Computed properties of Sc3AgRh2Ge3 (Amm2)

This crystal was built from ScRhGe (P-62m) by replacing 33.3% of the Rh by Ag in an ordered pattern.

r2SCAN: meta-GGA DFT (our DFT code), gave the structure
HSE06: hybrid DFT (our DFT code), relaxed for itself
PBEsol: plane-wave DFT (our DFT code), relaxed for itself
SevenNet-l3i5: machine-learned potential, relaxed for itself

Computing times, on virtual CPUs of a shared AMD EPYC server
Method | k-points | One run
r2SCAN (our DFT code) | 5×5×8 | 80 s on 1 CPU
r2SCAN (VASP) | 5×5×8 | not given
PBEsol (our DFT code) | 5×5×8 | 52 s on 1 CPU
r2SCAN+SOC (our DFT code) | 5×5×8 | 2.1 min on 2 CPUs
TM (VASP) | 5×5×8 | not given
HSE06 (our DFT code) | 5×5×8 | 2.1 min on 6 CPUs
SevenNet-l3i5 | n/a | under 1 s on 1 CPU
PBEsol+DMFT (w2dynamics) | 8×6×6 | not given
One run is the wall time to compute the 9-atom cell from scratch, at fixed geometry with those k-points, plus any analysis of its bands, orbitals and charges, which differs between methods. DMFT's k-points and times are for primitive cells, which can have fewer atoms, and one run covers its bands and all the iterations of its loop.

A machine-learned potential finds that this structure, once disturbed, distorts and gains at least 6 meV per atom. HSE06 tends to make a metal's bands too wide and its moments too large, so a GGA is often nearer to measurement. The density of states is a broadened average over interpolated bands, and can be 20% or more from the value at the Fermi level itself.

The crystal is orthorhombic (Amm2). Its primitive cell in POSCAR format:
Sc3AgRh2Ge3
1.0
3.3853 5.8634 0
3.3012 -5.8149 0
0 0 -3.9293
Sc Ge Ag Rh
3 3 1 2
Direct
0.4153 0 0
0.5718 0.5728 0
0.999 0.4272 0
0.0153 0 0
0.3241 0.658 0.5
0.6661 0.342 0.5
0.7548 0 0.5
0.2496 0.2456 0.5
0.0039 0.7544 0.5

Property | r2SCAN | HSE06 | PBEsol | SevenNet-l3i5
Formation energy (eV/atom) | −0.884 | −0.957 | −0.878 | −0.853
Volume per atom (Å³) | 17.04 | 17.01 | 16.66 | 17.40
Bulk modulus (GPa) | n/a | n/a | 138 | 124
Density of states within 0.4 eV of E_F (states/eV per atom) | 0.48 | 0.36 | 0.53 | n/a
Shear modulus (GPa) | n/a | n/a | 67 | 39
Debye temperature from elasticity (K) | n/a | n/a | 392 | 304

It has no band gap in r2SCAN, and the states at the Fermi level are mainly Sc d and Rh d. It has none in HSE06 either. Dynamical mean-field theory (PBEsol+DMFT in w2dynamics; U = 4.5 eV and J = 0.67 eV on Rh d) describes the paramagnet at 600 K. Such results depend on U and J. The paramagnet is a Fermi liquid. It has a mass enhancement of 1.0 and no large unscreened d moment.

At 0 K, SevenNet-l3i5 finds it unstable, with imaginary vibration in a supercell of 72 atoms (down to 52i cm⁻¹).